Relaxed structures: HfTiN2

In strained HfTiN2, one N atom in 16 (next to 2 Hf and 4 Ti) was replaced by C or S. All runs used one cell of 32 atoms, in which the atoms and the lattice normal to the strained plane relaxed.

HfTiN2 (Pmmm), under +0.5% of biaxial strain in the (100) plane ({110} on the underlying cubic axes), relaxed in PBEsol (VASP):
{"group": "Pmmm", "cell": {"a": 3.082, "b": 3.111, "c": 4.389}, "sites": [["Hf", "1h", 0.5, 0.5, 0.5], ["N", "1c", 0, 0, 0.5], ["N", "1f", 0.5, 0.5, 0], ["Ti", "1a", 0, 0, 0]]}

C substituting for N (next to 2 Hf and 4 Ti) in HfTiN2 (Pmmm), under +0.5% of biaxial strain in the (100) plane ({110} on the underlying cubic axes), 1 in 16, relaxed in PBEsol (VASP):
{"group": "Fmmm", "cell": {"a": 8.778, "b": 12.354, "c": 12.442}, "sites": [["C", "4b", 0, 0, 0.5], ["Hf", "8d", 0.25, 0, 0.25], ["Hf", "8e", 0.25, 0.25, 0], ["Hf", "8f", 0.25, 0.25, 0.25], ["Hf", "8g", 0.2479, 0, 0], ["N", "4a", 0, 0, 0], ["N", "8c", 0, 0.25, 0.25], ["N", "8h", 0, 0.2495, 0], ["N", "8i", 0, 0, 0.2496], ["N", "32p", 0.2494, 0.1253, 0.1253], ["Ti", "16m", 0, 0.1221, 0.378], ["Ti", "16m", 0, 0.1254, 0.1254]]}

S substituting for N (next to 2 Hf and 4 Ti) in HfTiN2 (Pmmm), under +0.5% of biaxial strain in the (100) plane ({110} on the underlying cubic axes), 1 in 16, relaxed in PBEsol (VASP):
{"group": "Fmmm", "cell": {"a": 8.778, "b": 12.442, "c": 12.513}, "sites": [["Hf", "8d", 0.25, 0, 0.25], ["Hf", "8e", 0.25, 0.25, 0], ["Hf", "8f", 0.25, 0.25, 0.25], ["Hf", "8g", 0.2297, 0, 0.5], ["N", "4b", 0, 0, 0.5], ["N", "8c", 0, 0.25, 0.25], ["N", "8h", 0, 0.2495, 0], ["N", "8i", 0, 0, 0.2495], ["N", "32p", 0.2498, 0.125, 0.375], ["S", "4a", 0, 0, 0], ["Ti", "16m", 0, 0.1264, 0.3734], ["Ti", "16m", 0, 0.1371, 0.1373]]}
